Relaxed structures: Bi3AlO6

In Bi3AlO6, one Bi atom in 9 (site 3 of 3) was replaced by Sn or Pb. All runs used one cell of 30 atoms, in which the atoms and the lattice relaxed.

Pb substituting for Bi (site 3 of 3) in Bi3AlO6 (R3), 1 in 9, relaxed in PBE (VASP):
30
Lattice="-5.7988 0 0 2.8994 -5.0219 0 0 0 15.1039" pbc="T T T"
Al -2.899 -1.674 0.227
O -1.711 -2.849 1.128
O -4.511 -2.116 1.128
O -2.476 -0.057 1.128
Pb 0 0 1.96
Bi 0 -3.348 3.075
O -1.354 -4.737 4.159
O 1.88 -3.826 4.159
O -0.526 -1.481 4.159
Bi -2.899 -1.674 4.702
Al 0 0 5.308
O -2.428 -3.352 6.324
O -4.588 -1.243 6.324
O -1.681 -0.427 6.324
Bi 0 -3.348 7.006
Bi -2.899 -1.674 7.949
O -0.553 -4.72 8.823
O 1.465 -3.141 8.823
O -0.912 -2.182 8.823
Bi 0 0 9.693
Al 0 -3.348 10.231
O 1.135 -4.605 11.103
O -1.656 -3.702 11.103
O 0.521 -1.736 11.103
Bi -2.899 -1.674 12.184
Bi 0 0 12.965
O -3.39 -3.088 13.932
O -1.43 -1.392 13.932
O -3.878 -0.542 13.932
Bi 0 -3.348 14.853
